Computed properties of Si2AsP3O14 (P1)

Si2AsP3O14 was built from SiP2O7 (P21/c) by replacing 25% of the P by As in an ordered pattern.

The geometry is from PBEsol (VASP, 520 eV cutoff). Single-point runs followed with the hybrid HSE06 (VASP).

Computing times, on virtual CPUs of a shared server
Method | k-points | One run
PBEsol (VASP) | 5×3×3 | not given
r2SCAN (GPAW) | 5×3×3 | 5.7 min on 8 CPUs
HSE06 (VASP) | 3×2×2 | not given
One run is the wall time to compute the 20-atom cell from scratch, at fixed geometry with those k-points, plus any analysis of its bands, orbitals and charges, which differs between methods.

The formation energy's elemental references include orthorhombic P.

Triclinic, P1 (No. 1), with a = 4.378 Å, b = 6.373 Å, c = 7.246 Å, α = 90.4°, β = 90.9°, γ = 104.0°
O (0.376, 0.234, 0.030), (0.658, 0.268, 0.502), (0.635, 0.756, 0.993), (0.353, 0.744, 0.492), (0.277, 0.417, 0.694), (0.750, 0.085, 0.205), (0.735, 0.602, 0.297), (0.250, 0.910, 0.798), (0.782, 0.115, 0.845), (0.193, 0.365, 0.353), (0.186, 0.860, 0.145), (0.814, 0.644, 0.640), (0.975, 0.500, 0.007), (0.010, 0.007, 0.502)
Si (0.495, 0.991, 0.004), (0.506, 0.506, 0.495)
As (0.114, 0.307, 0.887)
P (0.896, 0.186, 0.386), (0.881, 0.685, 0.115), (0.115, 0.820, 0.611)

At 0 K, the machine-learned potential MACE-MPA-0 finds no imaginary vibration in a supercell of 80 atoms. Its PBEsol energy of mixing from SiP2O7 and SiAs2O7 in the P21/c structure is +8 meV/atom.

Property | Method and value
Band gap (eV) | PBEsol gives 3.75, HSE06 gives 5.83
Formation energy (eV/atom) | PBEsol gives −2.168
Volume per atom (Å³) | PBEsol gives 9.81

In PBEsol the gap is direct; the valence edge is mainly O p; the conduction edge is mainly O p, O s and As s.